Computed properties of In2PAs (I-42d)

The starting structure is that of InAs (F-43m), with 1/2 of the As replaced by P in one ordered arrangement.

How was it computed?
We optimised the atoms and lattice with plane-wave PBE in VASP, keeping the symmetry. For comparison we relaxed it with the machine-learned potential PET-OMat-S.

Computing times, on virtual CPUs of a shared server
Method | k-points | One run
PBE (VASP) | 6×6×6 | 6.9 min on 1 CPU
PET-OMat-S | n/a | under 1 s on 1 CPU
One run is the wall time to compute the 8-atom cell from scratch, at fixed geometry with those k-points, plus any analysis of its bands, orbitals and charges, which differs between methods.

The formation energy's elemental references include orthorhombic P.

Where are the atoms?
The crystal is tetragonal (I-42d). Its primitive cell in fractional coordinates:
a, b, c = 7.434, 7.434, 7.434 Å; α, β, γ = 131.76°, 131.76°, 70.6°
P 0.25 0.75 0.5
P 0.5 0.5 0
As 0.75 0.25 0.5
As 0 0 0
In 0.6135 0.625 0.4885
In 0.875 0.3865 0.0115
In 0.1365 0.125 0.5115
In 0.375 0.8635 0.9885

In has 2 As at 2.67 and 2 P at 2.59 Å.

What does the calculation predict?
Method | Formation energy (eV/atom) | Volume per atom (Å³) | Bulk modulus (GPa) | Highest TO phonon at Γ (cm⁻¹)
PBE | −0.235 | 27.99 | 54 | 301
PET-OMat-S | −0.229 | 28.00 | 53 | 300

It has no band gap in PBE.

What has been measured?
A sample of this composition has been made, with a cell that fits F-43m (quoted by Kekelidze et al., 2022).

What is known of its stability?
At 0 K, PBE finds no imaginary vibration at the zone centre.